Relaxed structures: InGaP2

Biaxial strain was applied to InGaP2 in the (0001) plane. Positive strain is tensile. Indices refer to the conventional cell of the ordered crystal (R3m). On the cubic axes of the simpler crystal in which Ga and In aren't told apart, (0001) is of the type {111}. The atoms and the rest of the lattice relaxed, so that the only stress is the imposed one.

InGaP2 (R3m), -0.75% biaxial strain in the (0001) plane, relaxed in PBE (VASP):
{"group": "R3m", "cell": {"a": 4.023, "c": 20.001}, "sites": [["Ga", "3a", 0, 0, 0.4996], ["In", "3a", 0, 0, 0.9991], ["P", "3a", 0, 0, 0.3808], ["P", "3a", 0, 0, 0.8704]]}

InGaP2 (R3m), +0.75% biaxial strain in the (0001) plane, relaxed in PBE (VASP):
{"group": "R3m", "cell": {"a": 4.083, "c": 19.856}, "sites": [["Ga", "3a", 0, 0, 0.5001], ["In", "3a", 0, 0, 0.0001], ["P", "3a", 0, 0, 0.1299], ["P", "3a", 0, 0, 0.6199]]}

InGaP2 (R3m), +1.5% biaxial strain in the (0001) plane, relaxed in PBE (VASP):
{"group": "R3m", "cell": {"a": 4.114, "c": 19.786}, "sites": [["Ga", "3a", 0, 0, 0.4999], ["In", "3a", 0, 0, 0.9998], ["P", "3a", 0, 0, 0.1301], ["P", "3a", 0, 0, 0.6202]]}

InGaP2 (R3m), +1.5% biaxial strain in the (0001) plane, other dimensions held, relaxed in PBE (VASP):
{"group": "R3m", "cell": {"a": 4.114, "c": 19.928}, "sites": [["Ga", "3a", 0, 0, 0.5001], ["In", "3a", 0, 0, 0.9999], ["P", "3a", 0, 0, 0.1299], ["P", "3a", 0, 0, 0.62]]}
